Relaxed structures: Hf4PtS8TeSe

Biaxial strain was applied to a sheet of Hf4PtS8TeSe in its plane. Positive strain is tensile. Only the atoms relaxed in the strained cells.

A sheet of Hf4PtS8TeSe, +0.75% biaxial strain in its plane, relaxed in PBE:
15
Lattice="15.7974 -0.0025 0 -0.4358 3.6876 0 0 0 16.3632" pbc="T T F"
Te 0.872 1.973 6.236
S 4.384 0.518 6.744
S 13.168 3.426 6.865
S 10.213 1.207 6.955
S 6.931 2.689 6.976
Hf 3.093 2.235 8.133
Hf 0.013 0.002 8.186
Pt 6.257 0.739 8.284
Hf 12.356 1.46 8.273
Hf 9.004 2.934 8.453
S 2.184 0.258 9.502
S 5.144 2.478 9.6
S 8.151 0.963 9.838
Se 14.597 1.725 9.794
S 11.166 3.189 9.774

A sheet of Hf4PtS8TeSe, +1.5% biaxial strain in its plane, relaxed in PBE:
15
Lattice="15.9149 -0.0025 0 -0.4391 3.7151 0 0 0 16.3632" pbc="T T F"
Te 0.879 1.987 6.259
S 4.407 0.521 6.781
S 10.3 1.217 6.948
S 13.274 3.452 6.873
S 6.981 2.709 6.985
Hf 0.006 0.001 8.197
Hf 3.1 2.25 8.154
Pt 6.309 0.746 8.282
Hf 12.448 1.471 8.262
Hf 9.081 2.957 8.435
S 2.186 0.258 9.51
S 5.19 2.497 9.582
S 8.225 0.972 9.807
Se 14.694 1.737 9.787
S 11.25 3.213 9.751

A sheet of Hf4PtS8TeSe, +2.25% biaxial strain in its plane, relaxed in PBE:
15
Lattice="16.0325 -0.0025 0 -0.4423 3.7425 0 0 0 16.3632" pbc="T T F"
Te 0.888 2.002 6.285
S 4.428 0.523 6.821
S 10.389 1.228 6.937
S 13.381 3.479 6.88
S 7.029 2.728 6.992
Hf 0 0 8.211
Hf 12.54 1.482 8.248
Hf 3.108 2.265 8.18
Pt 6.36 0.752 8.28
Hf 9.159 2.98 8.413
S 2.188 0.259 9.521
S 5.238 2.516 9.567
S 11.332 3.237 9.725
S 8.301 0.981 9.773
Se 14.791 1.748 9.782
